Relaxed structures: Zr2TaS5Te

Biaxial strain was applied to Zr2TaS5Te in the (001) plane. Positive strain is tensile. Indices refer to the conventional cell of the ordered crystal (Cm). The atoms and the rest of the lattice relaxed, so that the only stress is the imposed one.

Zr2TaS5Te (Cm), -1% biaxial strain in the (001) plane, relaxed in r2SCAN+D3(BJ):
{"group": "Cm", "cell": {"a": 18.573, "b": 3.552, "c": 6.252, "beta": 90.25}, "sites": [["S", "2a", 0.0498, 0.5, 0.2246], ["S", "2a", 0.1051, 0, 0.7527], ["S", "2a", 0.2776, 0.5, 0.7629], ["S", "2a", 0.3957, 0.5, 0.233], ["S", "2a", 0.4493, 0, 0.7554], ["Ta", "2a", 0.4991, 0.5, 0.9929], ["Te", "2a", 0.2231, 0, 0.302], ["Zr", "2a", 0.1623, 0.5, 0.9854], ["Zr", "2a", 0.338, 0, 0.991]]}

Zr2TaS5Te (Cm), -1% biaxial strain in the (001) plane, relaxed in rVV10:
{"group": "Cm", "cell": {"a": 18.766, "b": 3.579, "c": 6.268, "beta": 90.21}, "sites": [["S", "2a", 0.0501, 0.5, 0.228], ["S", "2a", 0.1053, 0, 0.7488], ["S", "2a", 0.2778, 0.5, 0.7609], ["S", "2a", 0.3956, 0.5, 0.2368], ["S", "2a", 0.4491, 0, 0.7514], ["Ta", "2a", 0.4988, 0.5, 0.9934], ["Te", "2a", 0.2231, 0, 0.3066], ["Zr", "2a", 0.162, 0.5, 0.9835], ["Zr", "2a", 0.3383, 0, 0.9906]]}

Zr2TaS5Te (Cm), -1% biaxial strain in the (001) plane, relaxed in HSE06+D3(BJ):
{"group": "Cm", "cell": {"a": 18.261, "b": 3.495, "c": 5.971, "beta": 90.33}, "sites": [["S", "2a", 0.0506, 0.5, 0.2383], ["S", "2a", 0.1044, 0, 0.7373], ["S", "2a", 0.2784, 0.5, 0.7501], ["S", "2a", 0.3956, 0.5, 0.2491], ["S", "2a", 0.449, 0, 0.7439], ["Ta", "2a", 0.499, 0.5, 0.9946], ["Te", "2a", 0.2228, 0, 0.3115], ["Zr", "2a", 0.1622, 0.5, 0.9821], ["Zr", "2a", 0.338, 0, 0.993]]}

Zr2TaS5Te (Cm), -0.5% biaxial strain in the (001) plane, relaxed in r2SCAN+D3(BJ):
{"group": "Cm", "cell": {"a": 18.667, "b": 3.57, "c": 6.233, "beta": 90.23}, "sites": [["S", "2a", 0.0506, 0.5, 0.2441], ["S", "2a", 0.1043, 0, 0.7675], ["S", "2a", 0.2223, 0, 0.2364], ["S", "2a", 0.395, 0.5, 0.2467], ["S", "2a", 0.4503, 0, 0.7758], ["Ta", "2a", 0.0009, 0, 0.007], ["Te", "2a", 0.2769, 0.5, 0.6989], ["Zr", "2a", 0.162, 0.5, 0.0092], ["Zr", "2a", 0.3377, 0, 0.0145]]}

Zr2TaS5Te (Cm), -0.5% biaxial strain in the (001) plane, relaxed in rVV10:
{"group": "Cm", "cell": {"a": 18.86, "b": 3.597, "c": 6.247, "beta": 90.19}, "sites": [["S", "2a", 0.05, 0.5, 0.2277], ["S", "2a", 0.1052, 0, 0.7494], ["S", "2a", 0.2778, 0.5, 0.7616], ["S", "2a", 0.3955, 0.5, 0.2363], ["S", "2a", 0.4492, 0, 0.7518], ["Ta", "2a", 0.4988, 0.5, 0.9936], ["Te", "2a", 0.2231, 0, 0.3057], ["Zr", "2a", 0.1619, 0.5, 0.9836], ["Zr", "2a", 0.3384, 0, 0.9902]]}

Zr2TaS5Te (Cm), -0.5% biaxial strain in the (001) plane, relaxed in HSE06+D3(BJ):
{"group": "Cm", "cell": {"a": 18.354, "b": 3.512, "c": 5.953, "beta": 90.31}, "sites": [["S", "2a", 0.0509, 0.5, 0.2555], ["S", "2a", 0.1044, 0, 0.7514], ["S", "2a", 0.2215, 0, 0.2492], ["S", "2a", 0.3958, 0.5, 0.2621], ["S", "2a", 0.4495, 0, 0.7621], ["Ta", "2a", 0.0009, 0, 0.0054], ["Te", "2a", 0.2773, 0.5, 0.6896], ["Zr", "2a", 0.162, 0.5, 0.007], ["Zr", "2a", 0.3377, 0, 0.0178]]}

Zr2TaS5Te (Cm), +0.5% biaxial strain in the (001) plane, relaxed in r2SCAN+D3(BJ):
{"group": "Cm", "cell": {"a": 18.855, "b": 3.606, "c": 6.197, "beta": 90.2}, "sites": [["S", "2a", 0.0504, 0.5, 0.243], ["S", "2a", 0.1042, 0, 0.7687], ["S", "2a", 0.2223, 0, 0.2347], ["S", "2a", 0.3953, 0.5, 0.2454], ["S", "2a", 0.4504, 0, 0.7766], ["Ta", "2a", 0.0008, 0, 0.0068], ["Te", "2a", 0.2771, 0.5, 0.7008], ["Zr", "2a", 0.1619, 0.5, 0.0096], ["Zr", "2a", 0.3377, 0, 0.0143]]}

Zr2TaS5Te (Cm), +0.5% biaxial strain in the (001) plane, relaxed in rVV10:
{"group": "Cm", "cell": {"a": 19.05, "b": 3.633, "c": 6.203, "beta": 90.14}, "sites": [["S", "2a", 0.0498, 0.5, 0.2273], ["S", "2a", 0.105, 0, 0.7506], ["S", "2a", 0.2778, 0.5, 0.763], ["S", "2a", 0.3956, 0.5, 0.2353], ["S", "2a", 0.4495, 0, 0.7526], ["Ta", "2a", 0.4989, 0.5, 0.994], ["Te", "2a", 0.223, 0, 0.304], ["Zr", "2a", 0.1619, 0.5, 0.9838], ["Zr", "2a", 0.3385, 0, 0.9895]]}

Zr2TaS5Te (Cm), +0.5% biaxial strain in the (001) plane, relaxed in HSE06+D3(BJ):
{"group": "Cm", "cell": {"a": 18.538, "b": 3.548, "c": 5.92, "beta": 90.27}, "sites": [["S", "2a", 0.0504, 0.5, 0.2368], ["S", "2a", 0.104, 0, 0.739], ["S", "2a", 0.2786, 0.5, 0.7527], ["S", "2a", 0.3958, 0.5, 0.2475], ["S", "2a", 0.4493, 0, 0.7457], ["Ta", "2a", 0.4992, 0.5, 0.9948], ["Te", "2a", 0.2225, 0, 0.3085], ["Zr", "2a", 0.1623, 0.5, 0.9823], ["Zr", "2a", 0.338, 0, 0.9927]]}

Zr2TaS5Te (Cm), +1% biaxial strain in the (001) plane, relaxed in r2SCAN+D3(BJ):
{"group": "Cm", "cell": {"a": 18.949, "b": 3.624, "c": 6.181, "beta": 90.19}, "sites": [["S", "2a", 0.0495, 0.5, 0.223], ["S", "2a", 0.1046, 0, 0.7552], ["S", "2a", 0.2778, 0.5, 0.7662], ["S", "2a", 0.3959, 0.5, 0.2307], ["S", "2a", 0.4497, 0, 0.7575], ["Ta", "2a", 0.4993, 0.5, 0.9934], ["Te", "2a", 0.2229, 0, 0.2984], ["Zr", "2a", 0.1622, 0.5, 0.9857], ["Zr", "2a", 0.3382, 0, 0.9899]]}

Zr2TaS5Te (Cm), +1% biaxial strain in the (001) plane, relaxed in rVV10:
{"group": "Cm", "cell": {"a": 19.145, "b": 3.651, "c": 6.181, "beta": 90.13}, "sites": [["S", "2a", 0.0497, 0.5, 0.227], ["S", "2a", 0.1048, 0, 0.7511], ["S", "2a", 0.2778, 0.5, 0.7637], ["S", "2a", 0.3956, 0.5, 0.2348], ["S", "2a", 0.4496, 0, 0.753], ["Ta", "2a", 0.4989, 0.5, 0.9941], ["Te", "2a", 0.223, 0, 0.3032], ["Zr", "2a", 0.1619, 0.5, 0.9839], ["Zr", "2a", 0.3386, 0, 0.9891]]}

Zr2TaS5Te (Cm), +1% biaxial strain in the (001) plane, relaxed in HSE06+D3(BJ):
{"group": "Cm", "cell": {"a": 18.63, "b": 3.565, "c": 5.907, "beta": 90.26}, "sites": [["S", "2a", 0.0503, 0.5, 0.2363], ["S", "2a", 0.1038, 0, 0.7397], ["S", "2a", 0.2786, 0.5, 0.7538], ["S", "2a", 0.3958, 0.5, 0.2468], ["S", "2a", 0.4494, 0, 0.7464], ["Ta", "2a", 0.4992, 0.5, 0.995], ["Te", "2a", 0.2225, 0, 0.3075], ["Zr", "2a", 0.1622, 0.5, 0.9822], ["Zr", "2a", 0.3382, 0, 0.9923]]}

Zr2TaS5Te (Cm), +1% biaxial strain in the (001) plane, other dimensions held, relaxed in r2SCAN+D3(BJ):
{"group": "Cm", "cell": {"a": 18.949, "b": 3.624, "c": 6.215, "beta": 90.21}, "sites": [["S", "2a", 0.0495, 0.5, 0.2218], ["S", "2a", 0.1047, 0, 0.7566], ["S", "2a", 0.2776, 0.5, 0.7672], ["S", "2a", 0.3959, 0.5, 0.2291], ["S", "2a", 0.4496, 0, 0.7587], ["Ta", "2a", 0.4993, 0.5, 0.9932], ["Te", "2a", 0.223, 0, 0.2975], ["Zr", "2a", 0.1623, 0.5, 0.9861], ["Zr", "2a", 0.3381, 0, 0.9898]]}

Zr2TaS5Te (Cm), +1% biaxial strain in the (001) plane, other dimensions held, relaxed in rVV10:
{"group": "Cm", "cell": {"a": 19.145, "b": 3.651, "c": 6.225, "beta": 90.17}, "sites": [["S", "2a", 0.0497, 0.5, 0.2253], ["S", "2a", 0.105, 0, 0.753], ["S", "2a", 0.2777, 0.5, 0.765], ["S", "2a", 0.3956, 0.5, 0.2328], ["S", "2a", 0.4496, 0, 0.7544], ["Ta", "2a", 0.4989, 0.5, 0.9939], ["Te", "2a", 0.2231, 0, 0.3022], ["Zr", "2a", 0.1619, 0.5, 0.9844], ["Zr", "2a", 0.3385, 0, 0.9889]]}

Zr2TaS5Te (Cm), +1% biaxial strain in the (001) plane, other dimensions held, relaxed in HSE06+D3(BJ):
{"group": "Cm", "cell": {"a": 18.63, "b": 3.565, "c": 5.934, "beta": 90.28}, "sites": [["S", "2a", 0.0503, 0.5, 0.2352], ["S", "2a", 0.1039, 0, 0.7408], ["S", "2a", 0.2784, 0.5, 0.7545], ["S", "2a", 0.3958, 0.5, 0.2453], ["S", "2a", 0.4494, 0, 0.7475], ["Ta", "2a", 0.4993, 0.5, 0.9948], ["Te", "2a", 0.2225, 0, 0.307], ["Zr", "2a", 0.1623, 0.5, 0.9826], ["Zr", "2a", 0.3381, 0, 0.9922]]}
